Crystal record: Mg4AlIn3 (R-3m)

Mg4AlIn3 was derived from MgAl (R-3m; itself made from Al by substitution) by replacing 75% of the Al by In in an ordered pattern.

PBEsol: plane-wave DFT (our DFT code), gave the structure
PET-MAD-S 1.6: machine-learned potential, relaxed for itself
LDA: plane-wave DFT (VASP), relaxed for itself

Computing times, on virtual CPUs of a shared Intel Xeon (Granite Rapids) server
Method | k-points | One run
PBEsol (our DFT code) | 8×8×8 | 86 s on 1 CPU
LDA (VASP) | 8×8×8 | not given
PET-MAD-S 1.6 | n/a | under 1 s on 1 CPU
One run is the wall time to compute the 8-atom cell from scratch, at fixed geometry with those k-points, plus any analysis of its bands, orbitals and charges, which differs between methods.

The density of states is a broadened average over interpolated bands, and can be 20% or more from the value at the Fermi level itself. PBEsol: This metal's shear constants change too much with the k-mesh or smearing to give.

The crystal is trigonal (R-3m). Its primitive cell in POSCAR format:
Mg4AlIn3
1.0
0 3.7644 4.7951
-3.2601 1.8822 -4.7951
-3.2601 -1.8822 4.7951
Mg In Al
4 3 1
Direct
0.5 0 0
0.5 0.5 0.5
0 0 0.5
0 0.5 0
0 0 0
0 0.5 0.5
0.5 0 0.5
0.5 0.5 0

Property | PBEsol | PET-MAD-S 1.6 | LDA
Formation energy (eV/atom) | −0.052 | −0.071 | −0.070
Volume per atom (Å³) | 22.07 | 21.76 | 21.32
Bulk modulus (GPa) | 48 | 50 | n/a
Density of states within 0.4 eV of E_F (states/eV per atom) | 0.40 | n/a | 0.38

It has no band gap in PBEsol.

At 0 K, PBEsol finds no imaginary vibration at the zone centre. Its PBEsol energy of mixing from MgAl and MgIn in the R-3m structure is +17 meV/atom.